Computed properties of SrLa3Zn2 (P4/mmm)

The starting structure is a calculated one from the Alexandria database (agm005783539).

How was it computed?
Our DFT code relaxed the cell in r2SCAN, with our DFT code's soft PAW datasets, plane waves to 500 eV, Gaussian smearing of 0.1 eV. That geometry also served for the hybrid HSE06 (our DFT code). A copy was also relaxed with PBEsol (our DFT code) and the machine-learned potential PET-OMat-S.

Computing times, on virtual CPUs of a shared AMD EPYC server
Method | k-points | One run
r2SCAN (our DFT code) | 10×10×3 | 63 s on 1 CPU
r2SCAN (VASP) | 10×10×3 | not given
PBEsol (our DFT code) | 10×10×3 | 28 s on 1 CPU
HSE06 (our DFT code) | 10×10×3 | 84 s on 8 CPUs
HSEsol (our DFT code) | 10×10×3 | 72 s on 8 CPUs
PET-OMat-S | n/a | under 1 s on 1 CPU
One run is the wall time to compute the 6-atom cell from scratch, at fixed geometry with those k-points, plus any analysis of its bands, orbitals and charges, which differs between methods.

HSE06 tends to make a metal's bands too wide and its moments too large, so a GGA is often nearer to measurement. The density of states is a broadened average over interpolated bands, and can be 20% or more from the value at the Fermi level itself.

Where are the atoms?
The crystal is tetragonal (P4/mmm). Its primitive cell in extended XYZ format, in Å:
6
Lattice="3.8516 0 0 0 3.8516 0 0 0 13.3737" pbc="T T T"
Zn 0 0 4.889
Zn 0 0 8.485
Sr 0 0 0
La 1.926 1.926 6.687
La 1.926 1.926 3.226
La 1.926 1.926 10.147

What is known of its stability?
At 0 K, PBEsol finds no imaginary vibration at the zone centre.

What does the calculation predict?
Property | r2SCAN | HSE06 | PBEsol | PET-OMat-S
Formation energy (eV/atom) | −0.179 | n/a | −0.134 | −0.171
Volume per atom (Å³) | 33.07 | n/a | 30.85 | 32.99
Bulk modulus (GPa) | n/a | n/a | 32 | 27
Density of states at E_F (states/eV per atom) | 1.22 | 1.00 | 1.25 | n/a
Shear modulus (GPa) | n/a | n/a | 19 | 17
Debye temperature from elasticity (K) | n/a | n/a | 191 | 183
Highest phonon at Γ (cm⁻¹) | n/a | n/a | 123 | 116

It has no band gap in r2SCAN, and the states at the Fermi level are mainly La d. It has none in HSE06 or HSEsol either. r2SCAN+D4 in our DFT code has no result, as its dispersion term jumps near this geometry.